Relaxed structures: Y2Te3

In Y2Te3, one Y atom in 16 (site 1 of 2) was replaced by Ca, Sc or Zr. All runs used one cell of 40 atoms, in which the atoms and the lattice relaxed.

Y2Te3 (Fddd), relaxed in r2SCAN:
{"group": "Fddd", "origin": 2, "cell": {"a": 8.77, "b": 12.341, "c": 26.186}, "sites": [["Te", "16e", 0.1239, 0.375, 0.875], ["Te", "32h", 0.1218, 0.3744, 0.7074], ["Y", "16g", 0.125, 0.125, 0.3739], ["Y", "16g", 0.125, 0.125, 0.5419]]}

Ca substituting for Y (site 1 of 2) in Y2Te3 (Fddd), 1 in 16, relaxed in r2SCAN:
40
Lattice="-8.7477 -0.0091 0 0.0127 12.3345 0 -0.0064 -6.1673 -13.1266" pbc="T T T"
Y -6.564 -3.09 -13.087
Y -2.184 3.081 -13.113
Te -4.346 -3.097 -10.962
Te -0.034 -3.075 -10.962
Te -8.742 3.066 -11.014
Te -4.373 3.088 -11.014
Y -8.735 0.01 -10.927
Y -4.38 6.144 -10.927
Y -2.19 -3.086 -8.743
Te -6.605 -0.066 -8.714
Te -2.17 -0.005 -8.732
Ca -6.558 3.077 -8.74
Te -6.51 6.219 -8.714
Te -2.197 6.168 -8.732
Te -4.364 -3.086 -6.563
Y -4.396 0.02 -6.609
Y -8.72 6.133 -6.609
Te -0.004 9.248 -6.563
Y 0 0.02 -6.541
Te -4.334 3.08 -6.485
Te -0.033 3.083 -6.485
Y -4.368 6.143 -6.541
Te -6.542 -0.003 -4.395
Te -2.223 -0.015 -4.401
Y -6.558 3.077 -4.389
Te -6.574 6.157 -4.395
Te -2.145 6.177 -4.401
Y -2.177 9.249 -4.387
Y -4.374 -0.004 -2.19
Te -8.713 3.081 -2.151
Te -4.402 3.073 -2.151
Y 0.006 6.167 -2.19
Te -0.004 9.242 -2.188
Te -4.35 9.256 -2.188
Te -6.557 -0.003 -0.003
Te -2.2 0.005 -0.008
Y -2.184 3.081 -0.028
Te -6.558 6.157 -0.003
Te -2.168 6.158 -0.008
Y -6.551 9.244 -0.025

Ca substituting for Y (site 1 of 2) in Y2Te3 (Fddd), 1 in 16, relaxed in PBEsol:
40
Lattice="-8.5618 -0.0093 0 0.013 12.12 0 -0.0065 -6.06 -12.8724" pbc="T T T"
Y -6.425 -3.037 -12.864
Y -6.418 3.023 -12.871
Te -4.248 3.011 -10.765
Te -0.026 3.045 -10.765
Te -8.559 -3.06 -10.717
Te -4.29 -3.014 -10.717
Y -8.55 0.006 -10.731
Y -4.286 6.04 -10.731
Y -2.144 -3.032 -8.563
Te -6.43 -0.092 -8.578
Te -2.159 0.021 -8.597
Ca -6.418 3.023 -8.55
Te -2.116 6.034 -8.597
Te -6.407 6.138 -8.578
Y -4.299 0.014 -6.452
Y -8.537 6.032 -6.452
Te -8.521 -3.04 -6.436
Te -4.328 -3.034 -6.436
Y -0.002 0.02 -6.441
Te -4.182 3.024 -6.358
Te -0.093 3.031 -6.358
Y -4.272 6.036 -6.441
Te -6.438 -0.029 -4.279
Te -2.14 0.011 -4.28
Y -6.418 3.023 -4.317
Te -2.135 6.044 -4.28
Te -6.398 6.075 -4.279
Y -2.131 9.088 -4.315
Te -8.529 9.099 -2.179
Te -4.294 9.067 -2.179
Y -4.282 -0.006 -2.135
Te -4.273 3.044 -2.144
Te -0.001 3.011 -2.144
Y -8.554 6.052 -2.135
Te -6.476 -0.003 -0.003
Te -2.095 0.004 -0.009
Y -2.137 3.028 0
Te -6.36 6.049 -0.003
Te -2.179 6.051 -0.009
Y -2.131 9.088 -0.015

Sc substituting for Y (site 1 of 2) in Y2Te3 (Fddd), 1 in 16, relaxed in r2SCAN:
40
Lattice="-8.7534 0.0113 0 -0.016 12.3217 0 0.008 -6.1608 -13.0348" pbc="T T T"
Y -6.561 -3.072 -13.018
Te -2.184 0.004 -13.022
Y -6.569 3.089 -13.031
Te -2.201 6.163 -13.022
Y -2.192 3.083 -12.933
Te -4.356 -3.085 -10.881
Te -0.012 -3.07 -10.881
Y -8.738 0.022 -10.865
Y -4.4 6.156 -10.865
Te -8.688 3.092 -10.816
Te -4.45 3.085 -10.816
Y -2.184 -3.078 -8.686
Te -2.16 -0.003 -8.676
Te -6.572 0.134 -8.684
Sc -6.569 3.089 -8.667
Te -6.566 6.044 -8.684
Te -2.225 6.17 -8.676
Y -4.373 0.009 -6.553
Te -8.688 3.091 -6.612
Te -4.451 3.087 -6.612
Y -0.012 6.158 -6.553
Te -8.747 -3.067 -6.519
Te -4.375 -3.076 -6.519
Y -8.744 0.016 -6.505
Y -4.394 6.162 -6.505
Te -6.538 0.013 -4.371
Te -2.207 0.005 -4.374
Y -6.569 3.089 -4.372
Te -6.6 6.165 -4.371
Te -2.178 6.161 -4.374
Y -2.2 9.244 -4.34
Y -4.372 0.001 -2.163
Te -8.738 3.098 -2.166
Te -4.4 3.08 -2.166
Y -0.012 6.166 -2.163
Te -4.346 9.249 -2.116
Te -0.054 9.239 -2.116
Te -6.567 0.008 -0.007
Y -2.192 3.083 -0.024
Te -6.571 6.17 -0.007

Sc substituting for Y (site 1 of 2) in Y2Te3 (Fddd), 1 in 16, relaxed in PBEsol:
40
Lattice="-8.5746 0.0106 0 -0.015 12.11 0 0.0075 -6.055 -12.7878" pbc="T T T"
Te -2.194 0.003 -12.775
Y -6.435 3.035 -12.758
Te -2.101 6.057 -12.775
Y -2.147 3.03 -12.708
Y -8.561 0.018 -10.671
Y -4.309 6.053 -10.671
Te -8.554 -3.033 -10.645
Te -4.3 -3.006 -10.645
Te -4.327 3.008 -10.577
Te -8.543 3.063 -10.577
Te -6.403 0.108 -8.551
Te -6.466 5.963 -8.551
Y -2.14 -3.025 -8.509
Te -2.151 0.023 -8.543
Sc -6.435 3.035 -8.504
Te -2.144 6.038 -8.543
Te -8.559 3.038 -6.494
Te -4.311 3.033 -6.494
Te -8.515 -3.015 -6.394
Y -8.564 0.015 -6.409
Y -4.283 0.007 -6.398
Y -4.305 6.056 -6.409
Y -0.012 6.053 -6.398
Te -4.354 9.086 -6.394
Te -6.439 -0.013 -4.254
Te -2.127 0.03 -4.258
Y -6.435 3.035 -4.303
Te -2.168 6.03 -4.258
Te -6.43 6.084 -4.254
Y -2.155 9.085 -4.267
Te -0.018 3.008 -2.158
Te -4.276 3.052 -2.158
Y -4.283 0.001 -2.111
Y -0.012 6.06 -2.111
Te -4.288 9.065 -2.104
Te -0.022 9.106 -2.104
Te -6.488 0.008 -0.006
Y -6.435 3.035 -0.012
Y -2.147 3.03 0
Te -6.382 6.063 -0.006

Zr substituting for Y (site 1 of 2) in Y2Te3 (Fddd), 1 in 16, relaxed in r2SCAN:
40
Lattice="-8.7335 0.0171 0 -0.0241 12.2948 0 0.012 -6.1474 -12.991" pbc="T T T"
Y -6.544 -3.061 -12.983
Te -6.541 0.018 -12.986
Te -2.192 0.01 -12.979
Y -6.556 3.086 -12.976
Te -2.186 6.146 -12.979
Te -6.571 6.155 -12.986
Y -2.189 3.078 -12.915
Te -4.354 -3.072 -10.834
Te 0 -3.067 -10.834
Y -8.73 0.022 -10.834
Y -4.383 6.151 -10.834
Te -8.684 3.113 -10.745
Te -4.428 3.06 -10.745
Y -2.177 -3.069 -8.659
Te -2.163 0.01 -8.653
Te -6.538 0.13 -8.67
Zr -6.556 3.086 -8.674
Te -6.575 6.043 -8.67
Te -2.216 6.146 -8.653
Te -8.672 3.088 -6.611
Te -4.441 3.085 -6.611
Te -8.717 -3.055 -6.495
Y -8.725 0.009 -6.487
Y -4.35 -0.001 -6.517
Y -4.387 6.164 -6.487
Y -0.029 6.157 -6.517
Te -4.396 9.228 -6.495
Te -6.528 0.013 -4.356
Te -6.584 6.16 -4.356
Te -2.186 0.017 -4.348
Y -6.556 3.086 -4.348
Te -2.192 6.139 -4.348
Y -2.201 9.225 -4.317
Y -4.364 0.003 -2.155
Te -8.728 3.088 -2.168
Te -4.384 3.085 -2.168
Y -0.015 6.153 -2.155
Te -4.359 9.222 -2.112
Te -0.044 9.229 -2.112
Y -2.189 3.078 -0.02

Zr substituting for Y (site 1 of 2) in Y2Te3 (Fddd), 1 in 16, relaxed in PBEsol:
40
Lattice="-8.5471 0.0167 0 -0.0235 12.0715 0 0.0117 -6.0357 -12.7356" pbc="T T T"
Y -2.131 -3.014 -12.725
Te -6.341 0.018 -12.732
Te -2.208 0.009 -12.721
Y -6.416 3.03 -12.708
Y -2.143 3.022 -12.685
Te -6.491 6.043 -12.732
Te -2.077 6.035 -12.721
Te -8.51 -3.024 -10.587
Te -4.298 -2.987 -10.587
Y -8.543 0.02 -10.636
Y -4.289 6.041 -10.636
Te -4.305 2.975 -10.504
Te -8.527 3.086 -10.504
Y -2.131 -3.014 -8.474
Te -2.153 0.043 -8.516
Te -6.361 0.099 -8.534
Zr -6.416 3.03 -8.487
Te -6.471 5.961 -8.534
Te -2.132 6.001 -8.516
Te -8.542 3.032 -6.484
Te -4.29 3.029 -6.484
Te -8.469 -3.001 -6.368
Te -4.34 -3.01 -6.368
Y -8.535 0.008 -6.387
Y -4.259 -0.001 -6.356
Y -0.026 6.045 -6.356
Y -4.297 6.052 -6.387
Y -6.416 3.03 -4.271
Y -2.154 9.058 -4.253
Te -6.425 -0.017 -4.231
Te -2.102 0.046 -4.229
Te -2.183 5.998 -4.229
Te -6.407 6.078 -4.231
Te -0.033 2.984 -2.161
Te -4.252 3.06 -2.161
Y -4.267 0.005 -2.097
Y -0.018 6.039 -2.097
Te -4.296 9.024 -2.104
Te -8.56 9.108 -2.104
Y -6.416 3.03 -0.02
